Relaxed structures from a DFT study of W on La's site in La2O3 (P-3m1)

They can include metastable forms and reference structures, such as a clean host or a free molecule. Learned potentials proposed many of the starting structures, and made any amorphous part.

A periodic cell (La23O36W, charge +2, atomic moments summing to 0.9 μB), relaxed in r2SCAN:
60
Lattice="7.8705 0 -6.1266 -3.9353 6.8161 -6.1266 3.9353 6.8161 6.1266" pbc="T T T"
O 5.349 8.228 -10.025
O 5.922 5.689 -8.41
O 1.859 5.797 -8.292
La 3.831 4.645 -7.703
La 1.91 8.066 -7.581
La 5.858 7.833 -7.52
O 3.94 9.072 -7.202
O 2.101 3.446 -6.175
O 4.128 6.46 -6.073
O 7.813 6.551 -6.134
O -0.261 6.988 -6.095
O 6.122 10.504 -6.079
O 7.803 0.503 -6.034
O 6.47 3.104 -6.013
W 7.875 2.267 -4.885
La 2.076 5.589 -4.655
La -1.978 5.738 -4.67
La 3.942 9.09 -4.652
La 4 2.222 -4.629
La 6.016 5.629 -4.583
La -0.075 9.028 -4.631
La 7.89 9.214 -4.636
La 5.898 12.618 -4.617
O -0.005 4.582 -4.138
O 4.069 4.48 -3.97
O 1.987 7.915 -4.036
O 5.929 7.974 -4.008
O 3.896 11.364 -4.023
O 7.845 11.493 -3.97
O 6.309 1.433 -3.861
O 7.888 4.028 -3.855
O -0.014 2.274 -2.437
O 9.823 5.679 -2.262
O 3.899 2.254 -2.244
O 2.004 5.595 -2.225
O -0.056 8.929 -2.195
O 7.938 9.17 -2.197
O 1.867 12.505 -2.21
O 6.042 5.718 -2.148
O 3.929 9.091 -2.093
La 1.898 1.169 -1.602
La 0.002 4.496 -1.637
La 4.054 4.578 -1.563
La 1.982 7.856 -1.568
La 9.885 7.947 -1.625
La -0.042 11.221 -1.575
La 3.843 11.393 -1.566
La 5.978 8.02 -1.544
La 7.979 4.531 -1.433
O 3.882 6.683 -0.05
O 8.115 6.924 0.014
O 1.863 10.332 -0.032
O 1.517 3.168 0.096
O 5.529 3.431 0.055
La 3.923 9.079 1.365
La 1.896 5.613 1.474
La 5.781 5.636 1.482
O 1.928 7.912 1.998
O 5.931 7.938 2
O 3.828 4.46 2.151
